Relaxed structures: Si2CGe

Films of Si2CGe were cut with (100) or (110) faces. Each has the bulk's composition, and bare surfaces. Indices refer to the conventional cell of the ordered crystal (Pmn21). The in-plane lattice was held at the bulk's, and all atoms relaxed.

The (100) surface of Si2CGe (Pmn21), 12.4 Å film, relaxed in PBE:
28
Lattice="7.1696 0 0 0 4.9933 0 0 0 23.6243" pbc="T T F"
Si 2.656 3.957 6.02
Si 4.705 2.971 6.834
C 6.395 3.57 6.883
Ge 0.856 2.572 6.974
Si 2.366 0.05 8.15
Si 4.444 1.133 8.165
C 0.831 1.142 8.397
Ge 6.444 4.837 8.373
Si 4.756 2.676 9.968
Si 2.676 3.742 10.03
Ge 0.768 2.273 10.13
C 6.398 3.632 10.085
Si 2.412 0.186 11.812
C 0.747 1.105 11.812
Si 4.49 1.261 11.812
Ge 6.388 4.744 11.812
Ge 0.768 2.273 13.495
C 6.398 3.632 13.539
Si 2.676 3.742 13.594
Si 4.756 2.676 13.656
C 0.831 1.142 15.227
Ge 6.444 4.837 15.251
Si 2.366 0.05 15.474
Si 4.444 1.133 15.459
Ge 0.856 2.572 16.65
C 6.395 3.57 16.742
Si 4.705 2.971 16.79
Si 2.656 3.957 17.605

The (110) surface of Si2CGe (Pmn21), 12.7 Å film, relaxed in PBE:
32
Lattice="4.9933 0 0 0 7.9966 0 0 0 24.9227" pbc="T T F"
Ge 4.41 1.129 6.938
Si 3.761 6.194 7.164
Si 1.268 6.721 7.202
C 1.053 0.474 7.639
Si 2.947 4.07 7.905
C 3.622 2.44 8.382
Si 1.07 4.96 8.889
Ge 2.26 1.075 9.021
Si 3.726 7.127 9.442
Ge 4.79 3.111 9.882
C 1.121 1.74 10.544
Si 2.675 5.369 10.626
Si 0.164 0.154 11.02
C 3.601 3.867 11.363
Ge 2.261 2.47 12.041
Si 1.217 6.37 12.145
Si 3.714 0.688 12.778
Ge 4.757 4.588 12.882
C 1.105 3.191 13.56
Si 2.66 6.903 13.903
Si 0.178 1.689 14.297
C 3.617 5.318 14.379
Ge 2.293 3.947 15.041
Si 1.23 7.927 15.48
Ge 4.756 5.983 15.902
Si 3.567 2.098 16.033
C 1.125 4.618 16.54
Si 0.451 2.988 17.018
C 3.55 6.583 17.284
Si 3.765 0.336 17.72
Si 1.265 0.864 17.759
Ge 1.914 5.929 17.985
